TaNb3Ru4 (P4/mmm)

The starting structure is a calculated one from the Alexandria database (agm005983759).

The geometry is from r2SCAN (our DFT code, 500 eV cutoff) under symmetry constraints. Single-point runs followed with the hybrid HSE06 (our DFT code). Values from PBEsol (our DFT code) and the machine-learned potential PET-OMAD-S follow a separate relaxation.

Computing times, on virtual CPUs of a shared AMD EPYC server
Method | k-points | One run
r2SCAN (our DFT code) | 13×13×3 | 53 s on 1 CPU
r2SCAN (VASP) | 13×13×3 | not given
PBEsol (our DFT code) | 13×13×3 | 35 s on 1 CPU
r2SCAN+SOC (our DFT code) | 13×13×3 | 44 s on 2 CPUs
HSE06 (our DFT code) | 12×12×3 | 53 s on 8 CPUs
HSE12s (our DFT code) | 12×12×3 | 33 s on 8 CPUs
PET-OMAD-S | n/a | under 1 s on 1 CPU
One run is the wall time to compute the 8-atom cell from scratch, at fixed geometry with those k-points, plus any analysis of its bands, orbitals and charges, which differs between methods.

HSE06 tends to make a metal's bands too wide and its moments too large, so a GGA is often nearer to measurement. The density of states is a broadened average over interpolated bands, and can be 20% or more from the value at the Fermi level itself.

Tetragonal, P4/mmm (No. 123), with a = 3.048 Å, c = 13.651 Å
Nb 1b (0, 0, 1/2), 2g (0, 0, 0.2501)
Ru 2h (1/2, 1/2, 0.1151), 2h (1/2, 1/2, 0.3843)
Ta 1a (0, 0, 0)

Property | r2SCAN | HSE06 | PBEsol | PET-OMAD-S
Formation energy (eV/atom) | −0.285 | n/a | −0.220 | −0.214
Volume per atom (Å³) | 15.86 | n/a | 15.55 | 15.53
Bulk modulus (GPa) | n/a | n/a | 250 | 231
Density of states at E_F (states/eV per atom) | 0.86 | 0.70 | 0.91 | n/a
Shear modulus (GPa) | n/a | n/a | 79 | 66
Debye temperature from elasticity (K) | n/a | n/a | 352 | 321
Highest phonon at Γ (cm⁻¹) | n/a | n/a | 218 | 235

It has no band gap in r2SCAN, and the states at the Fermi level are mainly Nb d and Ru d. It has none in HSE06 or HSE12s either.

At 0 K, PBEsol finds no imaginary vibration at the zone centre, though PET-OMAD-S finds it unstable, with imaginary vibration in a supercell of 32 atoms (down to 44i cm⁻¹).